Computed properties of VSnSe2S2 (Pm)

This crystal was derived from VSnSe4 (P2/m; itself made from SnSe2 by substitution) by making a 1 + 1 superlattice of Se and S (100) planes ({0001} on the underlying hexagonal axes).

How was it computed?
We optimised the atoms and lattice with plane-wave PBE+D3(BJ) in VASP, keeping the symmetry. We then ran r2SCAN (VASP) and LDA (GPAW) on the result.

Computing times, on virtual CPUs of a shared server
Method | k-points | One run
PBE+D3(BJ) (VASP) | 11×7×6 | not given
LDA (GPAW) | 11×7×6 | 4.8 min on 6 CPUs
r2SCAN (VASP) | 11×7×6 | not given
One run is the wall time to compute the 6-atom cell from scratch, at fixed geometry with those k-points, plus any analysis of its bands, orbitals and charges, which differs between methods.

The density of states is a broadened average over interpolated bands, and can be 20% or more from the value at the Fermi level itself. The formation energy's elemental references include the S8 molecule. The spins were started parallel, and another order may lie lower.

Where are the atoms?
data_VSnSe2S2
_symmetry_space_group_name_H-M 'Pm'
_symmetry_Int_Tables_number 6
_cell_length_a 5.703
_cell_length_b 3.462
_cell_length_c 6.483
_cell_angle_alpha 90
_cell_angle_beta 91.82
_cell_angle_gamma 90
loop_
_atom_site_label
_atom_site_fract_x
_atom_site_fract_y
_atom_site_fract_z
V1 0.0339 0 0.0043
S1 0.2557 0 0.3093
Se1 0.7426 0.5 0.1391
S2 0.2419 0.5 0.8482
Se2 0.7315 0 0.7062
Sn1 0.9945 0.5 0.4929

What does the calculation predict?
Formation energy (eV/atom): PBE+D3(BJ) gives −0.545
Spin moment per atom (μB): PBE+D3(BJ) gives 0.13, r2SCAN gives 0.16, LDA gives 0.06
Volume per atom (Å³): PBE+D3(BJ) gives 21.32
Density of states within 0.4 eV of E_F (states/eV per atom): PBE+D3(BJ) gives 0.52, r2SCAN gives 0.44, LDA gives 0.56

It has no band gap in PBE+D3(BJ), and the states at the Fermi level are mainly V d.